Relaxed structures: AgBiSnS4

In AgBiSnS4, every Bi atom was replaced by P, Sc or As. Each began in the structure of AgBiSnS4, and the atoms and the lattice relaxed within its symmetry.

AgBiSnS4 (Imma), relaxed in PBEsol (our DFT code):
{"group": "Imma", "cell": {"a": 7.757, "b": 7.832, "c": 11.027}, "sites": [["Ag", "4e", 0, 0.25, 0.6245], ["Bi", "4a", 0, 0, 0], ["S", "8h", 0, 0.0226, 0.2541], ["S", "8i", 0.2476, 0.25, 0.4805], ["Sn", "4c", 0.25, 0.25, 0.25]]}

AgBiSnS4 (Imma), relaxed in LDA (CP2K):
{"group": "Imma", "cell": {"a": 7.719, "b": 7.769, "c": 10.934}, "sites": [["Ag", "4e", 0, 0.25, 0.3758], ["Bi", "4a", 0, 0, 0], ["S", "8h", 0, 0.0225, 0.7449], ["S", "8i", 0.2467, 0.25, 0.519], ["Sn", "4d", 0.25, 0.25, 0.75]]}

AgPSnS4 (Imma), unstable to distortion according to a learned potential, relaxed in PBEsol (our DFT code):
{"group": "Imma", "cell": {"a": 7.336, "b": 7.593, "c": 10.33}, "sites": [["Ag", "4e", 0, 0.25, 0.141], ["P", "4d", 0.25, 0.25, 0.75], ["S", "8h", 0, 0.0295, 0.7465], ["S", "8i", 0.2383, 0.25, 0.5084], ["Sn", "4b", 0, 0, 0.5]]}

AgPSnS4 (Imma), unstable to distortion according to a learned potential, relaxed in LDA (CP2K):
{"group": "Imma", "cell": {"a": 7.281, "b": 7.551, "c": 10.238}, "sites": [["Ag", "4e", 0, 0.25, 0.1405], ["P", "4d", 0.25, 0.25, 0.75], ["S", "8h", 0, 0.0292, 0.747], ["S", "8i", 0.2382, 0.25, 0.5079], ["Sn", "4b", 0, 0, 0.5]]}

AgScSnS4 (Imma), relaxed in LDA (CP2K):
{"group": "Imma", "cell": {"a": 7.388, "b": 7.54, "c": 10.589}, "sites": [["Ag", "4e", 0, 0.25, 0.3642], ["S", "8h", 0, 0.0201, 0.7597], ["S", "8i", 0.2368, 0.25, 0.9933], ["Sc", "4d", 0.25, 0.25, 0.75], ["Sn", "4a", 0, 0, 0]]}

AgAsSnS4 (Imma), relaxed in PBEsol (our DFT code):
{"group": "Imma", "cell": {"a": 7.508, "b": 7.64, "c": 10.52}, "sites": [["Ag", "4e", 0, 0.25, 0.1348], ["As", "4d", 0.25, 0.25, 0.75], ["S", "8h", 0, 0.0196, 0.7415], ["S", "8i", 0.2339, 0.25, 0.504], ["Sn", "4b", 0, 0, 0.5]]}

AgAsSnS4 (Imma), relaxed in LDA (CP2K):
{"group": "Imma", "cell": {"a": 7.444, "b": 7.605, "c": 10.42}, "sites": [["Ag", "4e", 0, 0.25, 0.1351], ["As", "4d", 0.25, 0.25, 0.75], ["S", "8h", 0, 0.0192, 0.7422], ["S", "8i", 0.2341, 0.25, 0.5032], ["Sn", "4b", 0, 0, 0.5]]}
